Crystal record: RbNa2FeO3 (Pnma)

The starting structure is that of KNa2GaO3 (Pnma), with Ga replaced by Fe, and K replaced by Rb.

VASP relaxed the atoms and the lattice in PBE+U, with PBE PAW potentials (O, Na_pv, Fe_pv, Rb_sv), a 520 eV cutoff, Gaussian smearing of 0.05 eV, U = 5.3 eV on Fe d and 3×4×2 k-points along the computed cell's own vectors. r2SCAN was run once at that geometry, with no U, from the same starting spins. The spins are collinear and spin–orbit coupling is left out, so no moment has an orbital part. An atom's moment is the part within a sphere round it, so the atoms' moments needn't add up to the cell's. In a test, such moments on V to Ni lay typically 0.2 to 0.4 μB from measured ordered moments. In a test, a search of spin orders like the one below ended with antiparallel spins for three in four known antiferromagnets, and with parallel ones for seven in eight ferromagnets.

Computing times, on virtual CPUs of a shared Intel Xeon server
Method | k-points | Work | Runs | Total CPU time
PBE+U (VASP) | 3×4×2 | 1 cell of 28 atoms, relaxed | 6 | 3.5 h
r2SCAN (VASP) | 3×4×2 | 1 cell of 28 atoms, fixed geometry | 1 | 68 min
A total includes any relaxation, mostly from another method's geometry, and further runs for band edges, spin states, other properties or references, whose cells and meshes can differ.

The PBE+U formation energy is against the pure elements, each relaxed by the same method but with no U on Fe. It includes the fitted corrections of Wang et al. (2021) that the Materials Project uses: −0.687 eV for each O and −2.256 eV for each Fe. In a test on known compounds, such values lay typically 0.05 eV per atom from measured enthalpies, and over 0.18 in one case of ten. It doesn't show whether the crystal is stable against other compounds.

The crystal is orthorhombic (Pnma). Its 28-atom cell in fractional coordinates:
a, b, c = 6.806, 6.356, 10.328 Å; α, β, γ = 90°, 90°, 90°
O 0.2044 0.25 0.6623
O 0 0.5 0
O 0 0 0
O 0.6919 0.25 0.1525
O 0.3081 0.75 0.8475
O 0.1919 0.25 0.3475
O 0.8081 0.75 0.6525
O 0.2956 0.75 0.1623
O 0.5 0 0.5
O 0.5 0.5 0.5
O 0.7956 0.75 0.3377
O 0.7044 0.25 0.8377
Na 0.4964 0.4975 0.2691
Na 0.0036 0.5025 0.7691
Na 0.9964 0.4975 0.2309
Na 0.4964 0.0025 0.2691
Na 0.5036 0.5025 0.7309
Na 0.5036 0.9975 0.7309
Na 0.0036 0.9975 0.7691
Na 0.9964 0.0025 0.2309
Fe 0.3366 0.25 0.5026
Fe 0.8366 0.25 0.9974
Fe 0.1634 0.75 0.0026
Fe 0.6634 0.75 0.4974
Rb 0.1572 0.75 0.4907
Rb 0.3428 0.25 0.9907
Rb 0.8428 0.25 0.5093
Rb 0.6572 0.75 0.0093

Spin moments in μB, in the same order of atoms:
PBE+U: 0.17 0.00 0.00 0.17 −0.17 0.17 −0.17 −0.17 0.00 0.00 −0.17 0.17 0.00 0.00 0.00 0.00 0.00 0.00 0.00 0.00 4.10 4.10 −4.10 −4.10 0.00 0.00 0.00 0.00
r2SCAN: 0.22 0.00 0.00 0.22 −0.22 0.22 −0.22 −0.22 0.00 0.00 −0.22 0.22 0.00 0.00 0.00 0.00 0.00 0.00 0.00 0.00 3.85 3.85 −3.85 −3.85 0.00 0.00 0.00 0.00

Net spin moment of the 28-atom cell: PBE+U gives 0.00 μB, r2SCAN gives 0.00 μB
Formation energy: PBE+U gives −1.692 eV/atom
Volume: PBE+U gives 15.96 Å³ per atom

In PBE+U the state given has antiparallel spins that cancel, and a gap at the computed k-points. Its spins started with sizes of 5 μB on Fe. The crystal was first relaxed from a start with parallel spins, and two other patterns of signs were then tried at that geometry. The lower lay 122 meV per atom of Fe below the first state, so it was relaxed in its turn and is the one given. The first had parallel spins, with a net moment of 20.00 μB for this cell. An order that wasn't tried may lie lower. The relaxation kept the symmetry of the atoms and their starting spins. Any distortions of under 0.02 Å were then averaged out.